Relaxed structures: GeO2

The crystal structure of GeO2 was changed from Fd-3m to fluorite, rutile or P6222. The composition was held, and the atoms and the lattice relaxed within each structure's symmetry.

GeO2 (Fm-3m), unstable to distortion according to a learned potential, relaxed in r2SCAN (VASP):
{"group": "Fm-3m", "cell": {"a": 4.754}, "sites": [["Ge", "4a", 0, 0, 0], ["O", "8c", 0.25, 0.25, 0.25]]}
